Crystal record: Ag2HgSiSSe3 (Cm)

The starting structure is a calculated one from the Open Quantum Materials Database.

The geometry is from HSE06 (VASP, 520 eV cutoff) under symmetry constraints. Values from r2SCAN (VASP) and the machine-learned potential MACE-MPA-0 follow a separate relaxation.

Computing times, on virtual CPUs of a shared Intel Xeon server
Method | k-points | One run
HSE06 (VASP) | 2×2×2 | not given
r2SCAN (VASP) | 5×5×4 | not given
r2SCAN+D3(BJ) (GPAW) | 5×5×4 | 4.5 min on 2 CPUs
r2SCAN-L (VASP) | 5×5×4 | not given
r2SCANh (VASP) | 3×3×3 | not given
HSE06+BSE (VASP) | 6×6×5 | not given
MACE-MPA-0 | n/a | under 1 s on 1 CPU
One run is the wall time to compute the 8-atom cell from scratch, at fixed geometry with those k-points, plus any analysis of its bands, orbitals and charges, which differs between methods. Semilocal runs correct the energies, forces and stresses of HSE06 (VASP) for a coarse k-mesh, and a single run's time leaves them out. The time of a method with +BSE in its name includes its semilocal bands and screening, but not the run whose gap it borrows.

Spin-orbit coupling is left out of the properties listed below, though the crystal holds Hg. The formation energy's elemental references include the S8 molecule. Optical values are for the mean permittivity over polarisations, from direct transitions, broadened by 0.1 eV or more, and lack excitons, local fields and phonons. They have a k-mesh of their own (8×8×6), which can leave them a few per cent off. For HSE06 they come from its own bands, often on a coarser mesh. The onset of absorption is not the band gap. In tests on known crystals, it was typically 23% too low in PBEsol and 8% too low in r2SCAN, but 9% too high with the hybrid HSE06. In tests on transparent crystals, the index at 589 nm was typically 11% too high in PBEsol and 6% too high in r2SCAN, and 3 or 4% off with the hybrid HSE06. The HSE06 k-mesh is coarse, which can put its gap about 0.1 eV off.

Property | HSE06 | r2SCAN | MACE-MPA-0
Band gap (eV) | 1.07 | 0.56 | n/a
Formation energy (eV/atom) | −0.382 | −0.339 | −0.286
Volume per atom (Å³) | 25.07 | 24.82 | 26.02
Onset of strong absorption (10 per μm), in eV | 2.60 | 1.99 | n/a
Reflectance at 589 nm (%) | 22.2 | 28.2 | n/a

In HSE06 the gap is indirect; the valence edge is mainly Se p and Ag d. All-electron PBEsol in the program FLEUR disagrees on the band gap, giving 0.00 eV. Local-orbital LDA in the program PySCF disagrees on the band gap, giving 0.00 eV.

At 0 K, MACE-MPA-0 finds no imaginary vibration in a supercell of 64 atoms.

The crystal is monoclinic (Cm). Its primitive cell in POSCAR format:
Ag2HgSiSSe3
1.0
4.0671 -4.1018 0.0026
4.0671 4.1018 0.0026
-4.027 0 6.0082
Si S Se Ag Hg
1 1 3 2 1
Direct
0.9993 0.9993 0.4795
0.1103 0.1103 0.2743
0.661 0.661 0.2455
0.8879 0.3245 0.7164
0.3245 0.8879 0.7164
0.76 0.2266 0.999
0.2266 0.76 0.999
0.5093 0.5093 0.4943